Computed properties of BaMgZn2 (Amm2)

The starting structure is a calculated one from the Alexandria database (agm003172313).

The geometry is from r2SCAN (our DFT code, 500 eV cutoff) under symmetry constraints. Values from the hybrid HSE06 (our DFT code) follow a separate relaxation.

Computing times, on virtual CPUs of a shared AMD EPYC server
Method | k-points | One run
r2SCAN (our DFT code) | 8×9×9 | 90 s on 1 CPU
r2SCAN+SOC (our DFT code) | 8×9×9 | 1.9 min on 2 CPUs
HSEsol (our DFT code) | 7×7×7 | 98 s on 4 CPUs
HSE06 (our DFT code) | 7×7×7 | 85 s on 4 CPUs
One run is the wall time to compute the 4-atom cell from scratch, at fixed geometry with those k-points, plus any analysis of its bands, orbitals and charges, which differs between methods.

The plasma energy is the unscreened one, from the bands' slopes on the Fermi surface, which was sampled on a fine grid of its own, and not on the k-mesh. It is not the plasmon's energy, which is shifted by transitions between bands. Among metals that have been measured, Drude fits to optical data mostly come within 10% of such values for simple and noble metals. They are up to about 40% lower for transition metals and their compounds, and lower still for strongly correlated ones. The mean over directions is a root mean square. The product ρλ of resistivity and mean free path follows from the Fermi surface alone, which was sampled on a fine grid of its own, and not on the k-mesh. It assumes one mean free path λ for all electrons, and gives neither ρ nor λ by itself. The smaller it is, the less resistivity a thin film's or wire's surfaces add. As a guide to real films it is rough: among metals that have been measured, fits to resistivity against thickness match it for some, and are larger for most, at times tenfold. The mean over directions is a harmonic one. HSE06 tends to make a metal's bands too wide and its moments too large, so a GGA is often nearer to measurement.

Property | Method and value
Formation energy (eV/atom) | r2SCAN gives −0.103, HSE06 gives −0.089
Volume per atom (Å³) | r2SCAN gives 27.71, HSE06 gives 28.15
Drude plasma energy (mean over directions), in eV | r2SCAN gives 4.35
Resistivity times mean free path, ρλ (mean over directions), in 10⁻¹⁶ Ω m² | r2SCAN gives 15.7

It has no band gap in r2SCAN. It has none in HSEsol or HSE06 either. Local-orbital WC in the program SIESTA disagrees on the volume per atom, giving 25.26 Å³.

At 0 K, HSE06 finds no imaginary vibration at the zone centre.

The crystal is orthorhombic (Amm2). Its primitive cell in extended XYZ format, in Å:
4
Lattice="4.339 0 0 0 2.0365 6.2708 0 -2.0365 6.2708" pbc="T T T"
Mg 2.17 0 8.969
Zn 0 0 3.366
Zn 2.17 0 4.589
Ba 0 0 12.516